LaCdPS (R-3m)

LaCdPS was derived from LaZnPS (R-3m) by replacing Zn by Cd.

VASP relaxed the cell in PBEsol, with PBE PAW potentials (P, S, Cd, La), a 450 eV cutoff, Gaussian smearing of 0.02 eV, at least 30 steps in each loop of a response to a field. That geometry also served for the hybrid HSE06 (VASP). A copy was also relaxed with the machine-learned potential PET-MAD-S 1.6.

Computing times, on virtual CPUs of a shared Intel Xeon server
Method | k-points | One run
PBEsol (VASP) | 6×6×6 | 2.6 min on 1 CPU
r2SCAN (VASP) | 6×6×6 | 5.1 min on 6 CPUs
B3PW91 (VASP) | 4×4×4 | 6 min on 16 CPUs
HSE06 (VASP) | 4×4×4 | 5.1 min on 16 CPUs
PET-MAD-S 1.6 | n/a | under 1 s on 1 CPU
One run is the wall time to compute the 8-atom cell from scratch, at fixed geometry with those k-points, plus any analysis of its bands, orbitals and charges, which differs between methods.

The formation energy's elemental references include orthorhombic P and the S8 molecule.

The crystal is trigonal (R-3m). Its primitive cell in fractional coordinates:
a, b, c = 4.464, 4.464, 11.403 Å; α, β, γ = 90°, 101.29°, 120°
P 0.7714 0.3857 0.1571
P 0.2286 0.6143 0.8429
S 0.3936 0.1968 0.5903
S 0.6064 0.8032 0.4097
Cd 0.6077 0.3038 0.9115
Cd 0.3923 0.6962 0.0885
La 0.2172 0.1086 0.3258
La 0.7828 0.8914 0.6742

Property | Method and value
Band gap (eV) | PBEsol gives 0.66, HSE06 gives 1.46
Formation energy (eV/atom) | PBEsol gives −1.191, PET-MAD-S 1.6 gives −1.414
Volume per atom (Å³) | PBEsol gives 23.96, PET-MAD-S 1.6 gives 25.17
Bulk modulus (GPa) | PBEsol gives 66, PET-MAD-S 1.6 gives 58
Harmonic-mean electron mass (m_e) | PBEsol gives 0.179

In PBEsol the gap is indirect; the valence edge is mainly P p and S p. The hybrid B3PW91 in the program VASP disagrees on the band gap, giving 1.83 eV.

At 0 K, PBEsol finds no imaginary vibration at the zone centre.